Relaxed structures: TiNbWCo9

In TiNbWCo9, one Co atom in 18 (next to 8 Co, 2 Nb and 2 W) was replaced by Al or Ir. All runs used one cell of 24 atoms, in which the atoms and the lattice relaxed.

TiNbWCo9 (Amm2), relaxed in r2SCAN:
{"group": "Amm2", "cell": {"a": 3.568, "b": 5.041, "c": 15.132}, "sites": [["Co", "2a", 0, 0, 0.1646], ["Co", "2a", 0, 0, 0.5009], ["Co", "2a", 0, 0, 0.8346], ["Co", "4e", 0.5, 0.2468, 0.9186], ["Co", "4e", 0.5, 0.2474, 0.7488], ["Co", "4e", 0.5, 0.2489, 0.0826], ["Nb", "2a", 0, 0, 0.3316], ["Ti", "2a", 0, 0, 0.6674], ["W", "2a", 0, 0, 0.0007]]}

TiNbWCo9 (started in Amm2), relaxed in PBEsol (doubtful: it relaxed to a cell whose proportions differ from the given one's by over 8%):
{"group": "Pm", "cell": {"a": 5.024, "b": 3.556, "c": 7.947, "beta": 108.4}, "sites": [["Co", "1a", 0.1648, 0, 0.3295], ["Co", "1a", 0.501, 0, 0.0019], ["Co", "1a", 0.8344, 0, 0.6689], ["Co", "1b", 0.1654, 0.5, 0.8369], ["Co", "1b", 0.3318, 0.5, 0.1655], ["Co", "1b", 0.5015, 0.5, 0.4976], ["Co", "1b", 0.6714, 0.5, 0.8368], ["Co", "1b", 0.8337, 0.5, 0.1655], ["Co", "1b", 0.9962, 0.5, 0.4977], ["Nb", "1a", 0.3317, 0, 0.6634], ["Ti", "1a", 0.6675, 0, 0.3349], ["W", "1a", 0.0007, 0, 0.0014]]}

TiNbWCo9 (started in Amm2), relaxed in HSE06:
{"group": "Pm", "cell": {"a": 5.015, "b": 3.553, "c": 7.935, "beta": 108.4}, "sites": [["Co", "1a", 0.1647, 0, 0.3294], ["Co", "1a", 0.5008, 0, 0.0016], ["Co", "1a", 0.8345, 0, 0.6691], ["Co", "1b", 0.1655, 0.5, 0.8372], ["Co", "1b", 0.3319, 0.5, 0.1652], ["Co", "1b", 0.5016, 0.5, 0.4977], ["Co", "1b", 0.6717, 0.5, 0.8372], ["Co", "1b", 0.8333, 0.5, 0.1652], ["Co", "1b", 0.9961, 0.5, 0.4977], ["Nb", "1a", 0.3314, 0, 0.6628], ["Ti", "1a", 0.6676, 0, 0.3352], ["W", "1a", 0.0008, 0, 0.0016]]}

Al substituting for Co (next to 8 Co, 2 Nb and 2 W) in TiNbWCo9 (Amm2), 1 in 18, relaxed in r2SCAN:
24
Lattice="3.6199 -5.0449 -0.0651 -3.6199 -5.0449 -0.0651 0 2.4247 -7.5408" pbc="T T T"
Co 1.81 -3.86 -6.355
Co -1.81 -3.84 -6.421
Co 1.81 -1.362 -6.359
Al -1.81 -1.347 -6.346
Co -0.018 -7.603 -5.174
Co 0.018 -2.558 -5.109
Nb -0.08 -5.045 -5.044
Nb 0.08 0 -4.979
Co 1.81 -6.333 -3.85
Co -1.81 -6.36 -3.839
Co -1.81 -3.773 -3.819
Co 1.81 -3.818 -3.823
Ti -0.014 -7.601 -2.636
Co -0.001 -5.078 -2.558
Ti 0.014 -2.556 -2.571
Co 0.001 -0.033 -2.493
Co 1.81 -6.359 -1.328
Co -1.81 -6.318 -1.332
Co -1.81 -3.844 -1.297
Co 1.81 -3.819 -1.315
Co -0.023 -7.592 -0.107
W 0.081 -5.115 -0.119
W 3.539 -5.115 -0.119
Co 0.023 -2.548 -0.042

Al substituting for Co (next to 8 Co, 2 Nb and 2 W) in TiNbWCo9 (Amm2), 1 in 18, relaxed in PBEsol (doubtful: it relaxed to a cell whose proportions differ from the given one's by over 8%):
24
Lattice="3.6064 -5.0284 -0.0612 -3.6064 -5.0284 -0.0612 0 2.4223 -7.5198" pbc="T T T"
Co -1.803 -3.824 -6.399
Co 1.803 -3.843 -6.329
Co 1.803 -1.352 -6.338
Al -1.803 -1.336 -6.323
Co -0.02 -7.574 -5.151
Co 0.02 -2.546 -5.089
Nb -0.083 -5.023 -5.024
Nb 0.083 0.005 -4.963
Co -1.803 -6.337 -3.823
Co 1.803 -6.308 -3.833
Co -1.803 -3.758 -3.804
Co 1.803 -3.802 -3.807
Ti -0.014 -7.574 -2.623
Ti 0.014 -2.546 -2.562
Co 0 -5.059 -2.549
Co 0 -0.031 -2.488
Co -1.803 -6.297 -1.326
Co 1.803 -6.338 -1.32
Co -1.803 -3.831 -1.293
Co 1.803 -3.805 -1.31
Co -0.026 -7.569 -0.102
W 0.08 -5.1 -0.115
W 3.526 -5.1 -0.115
Co 0.026 -2.541 -0.041

Al substituting for Co (next to 8 Co, 2 Nb and 2 W) in TiNbWCo9 (Amm2), 1 in 18, relaxed in HSE06:
24
Lattice="3.605 -5.0198 -0.0643 -3.605 -5.0198 -0.0643 0 2.4132 -7.5003" pbc="T T T"
Co -1.802 -3.817 -6.384
Co 1.802 -3.847 -6.319
Co 1.802 -1.353 -6.323
Al -1.802 -1.341 -6.309
Co -0.016 -7.563 -5.146
Co 0.016 -2.544 -5.082
Nb -0.086 -5.015 -5.012
Nb 0.086 0.005 -4.948
Co -1.802 -6.33 -3.818
Co 1.802 -6.299 -3.833
Co -1.802 -3.759 -3.795
Co 1.802 -3.801 -3.81
Ti -0.015 -7.563 -2.623
Ti 0.015 -2.543 -2.559
Co -0.001 -5.051 -2.546
Co 0.001 -0.032 -2.481
Co -1.802 -6.286 -1.317
Co 1.802 -6.322 -1.325
Co -1.802 -3.825 -1.286
Co 1.802 -3.795 -1.31
Co -0.02 -7.555 -0.104
W 0.089 -5.095 -0.121
W 3.516 -5.095 -0.121
Co 0.02 -2.535 -0.039

Ir substituting for Co (next to 8 Co, 2 Nb and 2 W) in TiNbWCo9 (Amm2), 1 in 18, relaxed in r2SCAN:
24
Lattice="3.5933 -5.0709 -0.0051 -3.5933 -5.0709 -0.0051 0 2.5277 -7.6105" pbc="T T T"
Co -1.797 -3.82 -6.389
Co 1.797 -3.777 -6.373
Ir -1.797 -1.283 -6.364
Co 1.797 -1.292 -6.379
Co -0.029 -7.618 -5.088
Co 0.029 -2.547 -5.083
Nb -0.046 -5.046 -5.023
Nb 0.046 0.024 -5.018
Co 1.797 -6.349 -3.769
Co -1.797 -3.78 -3.776
Co 1.797 -3.799 -3.784
Co 1.797 -1.286 -3.783
Ti -0.007 -7.609 -2.558
Ti 0.007 -2.538 -2.553
Co 0.002 -5.074 -2.509
Co -0.002 -0.004 -2.504
Co -1.797 -6.327 -1.27
Co 1.797 -6.347 -1.282
Co -1.797 -3.816 -1.297
Co 1.797 -3.814 -1.266
Co -0.025 -7.596 -0.038
W 0.041 -5.1 -0.044
W 3.552 -5.1 -0.044
Co 0.025 -2.525 -0.033

Ir substituting for Co (next to 8 Co, 2 Nb and 2 W) in TiNbWCo9 (Amm2), 1 in 18, relaxed in PBEsol (doubtful: it relaxed to a cell whose proportions differ from the given one's by over 8%):
24
Lattice="3.5804 -5.0536 -0.0068 -3.5804 -5.0536 -0.0068 0 2.5166 -7.5824" pbc="T T T"
Co -1.79 -3.809 -6.369
Co 1.79 -1.289 -6.354
Co 1.79 -3.769 -6.346
Ir -1.79 -1.279 -6.339
Co -0.03 -7.591 -5.073
Co 0.03 -2.538 -5.066
Nb -0.047 -5.029 -5.007
Nb 0.047 0.024 -5
Co 1.79 -6.326 -3.76
Co -1.79 -3.765 -3.764
Co 1.79 -3.787 -3.772
Co 1.79 -1.283 -3.77
Ti -0.007 -7.584 -2.551
Co 0.002 -5.058 -2.505
Ti 0.007 -2.53 -2.545
Co -0.002 -0.004 -2.498
Co -1.79 -6.306 -1.27
Co 1.79 -6.328 -1.281
Co -1.79 -3.806 -1.293
Co 1.79 -3.801 -1.264
Co -0.026 -7.573 -0.038
W 0.042 -5.084 -0.045
W 3.539 -5.084 -0.045
Co 0.026 -2.52 -0.031

Ir substituting for Co (next to 8 Co, 2 Nb and 2 W) in TiNbWCo9 (Amm2), 1 in 18, relaxed in HSE06:
24
Lattice="3.5772 -5.0464 -0.0044 -3.5772 -5.0464 -0.0044 0 2.5167 -7.5751" pbc="T T T"
Co -1.789 -3.804 -6.355
Co 1.789 -3.757 -6.346
Ir -1.789 -1.278 -6.338
Co 1.789 -1.285 -6.349
Co -0.027 -7.583 -5.059
Co 0.027 -2.537 -5.055
Nb -0.044 -5.022 -4.996
Nb 0.044 0.025 -4.992
Co 1.789 -6.321 -3.75
Co -1.789 -3.763 -3.758
Co 1.789 -3.778 -3.765
Co 1.789 -1.28 -3.764
Ti -0.005 -7.572 -2.546
Co 0.001 -5.05 -2.499
Ti 0.005 -2.525 -2.542
Co -0.001 -0.003 -2.494
Co -1.789 -6.3 -1.265
Co 1.789 -6.316 -1.277
Co -1.789 -3.79 -1.293
Co 1.789 -3.792 -1.26
Co -0.024 -7.557 -0.037
W 0.04 -5.075 -0.043
W 3.538 -5.075 -0.043
Co 0.024 -2.51 -0.032
